Relaxed structures: MgZr2N

In MgZr2N, every Mg atom was replaced by Cu, Zn or Cd. Each began in the structure of MgZr2N, and the atoms and the lattice relaxed within its symmetry.

MgZr2N (R-3m), relaxed in r2SCAN (our DFT code):
{"group": "R-3m", "cell": {"a": 3.29, "c": 23.091}, "sites": [["Mg", "3a", 0, 0, 0], ["N", "3b", 0, 0, 0.5], ["Zr", "6c", 0, 0, 0.2197]]}

MgZr2N (R-3m), relaxed in PBEsol (our DFT code):
{"group": "R-3m", "cell": {"a": 3.258, "c": 22.985}, "sites": [["Mg", "3a", 0, 0, 0], ["N", "3b", 0, 0, 0.5], ["Zr", "6c", 0, 0, 0.2197]]}

MgZr2N (R-3m), relaxed in LDA (VASP):
{"group": "R-3m", "cell": {"a": 3.236, "c": 22.794}, "sites": [["Mg", "3a", 0, 0, 0], ["N", "3b", 0, 0, 0.5], ["Zr", "6c", 0, 0, 0.2201]]}

CuZr2N (R-3m), relaxed in PBEsol (our DFT code):
{"group": "R-3m", "cell": {"a": 3.249, "c": 19.686}, "sites": [["Cu", "3a", 0, 0, 0], ["N", "3b", 0, 0, 0.5], ["Zr", "6c", 0, 0, 0.2307]]}

CuZr2N (R-3m), relaxed in LDA (VASP):
{"group": "R-3m", "cell": {"a": 3.238, "c": 19.384}, "sites": [["Cu", "3a", 0, 0, 0], ["N", "3b", 0, 0, 0.5], ["Zr", "6c", 0, 0, 0.2314]]}

ZnZr2N (R-3m), relaxed in LDA (VASP):
{"group": "R-3m", "cell": {"a": 3.237, "c": 20.319}, "sites": [["N", "3b", 0, 0, 0.5], ["Zn", "3a", 0, 0, 0], ["Zr", "6c", 0, 0, 0.2273]]}

CdZr2N (R-3m), relaxed in PBEsol (our DFT code):
{"group": "R-3m", "cell": {"a": 3.278, "c": 21.949}, "sites": [["Cd", "3a", 0, 0, 0], ["N", "3b", 0, 0, 0.5], ["Zr", "6c", 0, 0, 0.2215]]}

CdZr2N (R-3m), relaxed in LDA (VASP):
{"group": "R-3m", "cell": {"a": 3.262, "c": 21.718}, "sites": [["Cd", "3a", 0, 0, 0], ["N", "3b", 0, 0, 0.5], ["Zr", "6c", 0, 0, 0.2218]]}

CdZr2N (R-3m), held on the lattice of MgZr2N, relaxed in r2SCAN (our DFT code):
{"group": "R-3m", "cell": {"a": 3.29, "c": 23.092}, "sites": [["Cd", "3a", 0, 0, 0], ["N", "3b", 0, 0, 0.5], ["Zr", "6c", 0, 0, 0.2207]]}

CdZr2N (R-3m), held on the lattice of MgZr2N, relaxed in PBEsol (our DFT code):
{"group": "R-3m", "cell": {"a": 3.257, "c": 22.989}, "sites": [["Cd", "3a", 0, 0, 0], ["N", "3b", 0, 0, 0.5], ["Zr", "6c", 0, 0, 0.2208]]}

CdZr2N (R-3m), held on the lattice of MgZr2N, relaxed in LDA (VASP):
{"group": "R-3m", "cell": {"a": 3.234, "c": 22.807}, "sites": [["Cd", "3a", 0, 0, 0], ["N", "3b", 0, 0, 0.5], ["Zr", "6c", 0, 0, 0.2212]]}
